Computed properties of Cu3In2FeS6 (C2)

Cu3In2FeS6 was built from CuInS2 (P-4m2) by replacing 33.3% of the In by Fe in an ordered pattern.

PBEsol: plane-wave DFT (our DFT code), gave the structure
PET-OMat-S: machine-learned potential, relaxed for itself
r2SCAN: meta-GGA DFT (VASP), at the PBEsol geometry

Computing times, on virtual CPUs of a shared AMD EPYC server
Method | k-points | One run
PBEsol (our DFT code) | 6×6×4 | 3 min on 1 CPU
r2SCAN (VASP) | 6×6×4 | not given
mBEEF (VASP) | 6×6×4 | not given
HSE06 (our DFT code) | 6×6×4 | 2 min on 12 CPUs
PET-OMat-S | n/a | under 1 s on 1 CPU
PBEsol+DMFT (w2dynamics) | 8×8×4 | not given
One run is the wall time to compute the 12-atom cell from scratch, at fixed geometry with those k-points, plus any analysis of its bands, orbitals and charges, which differs between methods. DMFT's k-points and times are for primitive cells, which can have fewer atoms, and one run covers its bands and all the iterations of its loop.

The formation energy's elemental references include the S8 molecule. The density of states is a broadened average over interpolated bands, and can be 20% or more from the value at the Fermi level itself. Bulk Cu3In2FeS6 was computed with parallel spins. At its relaxed geometry under PBEsol, the lower of two antiparallel starts ends about 45 meV per magnetic atom lower, so the moment, gap and stability given are not the ground state's.

Monoclinic, C2 (No. 5), with a = 11.948 Å, b = 5.408 Å, c = 7.609 Å, β = 107.5°
S 4c (0.1643, 0.440, 0.565), 4c (0.0130, 0.897, 0.258), 4c (0.1559, 0.413, 0.095)
Cu 4c (0.1670, 0.162, 0.341), 2a (0, 0.675, 0)
Fe 2b (0, 0.669, 1/2)
In 4c (0.1622, 0.166, 0.824)

Property | PBEsol | PET-OMat-S | r2SCAN
Formation energy (eV/atom) | −0.445 | −0.429 | n/a
Spin moment per atom (μB) | 0.35 | n/a | 0.41
Volume per atom (Å³) | 19.54 | 20.54 | n/a
Bulk modulus (GPa) | n/a | 70 | n/a
Density of states within 0.4 eV of E_F (states/eV per atom) | 0.36 | n/a | 0.23

It has no band gap in PBEsol. The hybrid MN12-SX in the program VASP has no result, as it failed a test of convergence. Dynamical mean-field theory (PBEsol+DMFT in w2dynamics; U = 6.6 eV and J = 0.82 eV on Fe d; a static U of 3 eV on S p) describes the paramagnet at 600 K. Such results depend on U and J, and some true Mott insulators stay metals. The paramagnet is a bad metal, in which d electrons of Fe scatter too strongly to form quasiparticles, so it has no mass enhancement. It has unscreened d moments of up to 3.1 μB.

At 0 K, PET-OMat-S finds no imaginary vibration in a supercell of 48 atoms.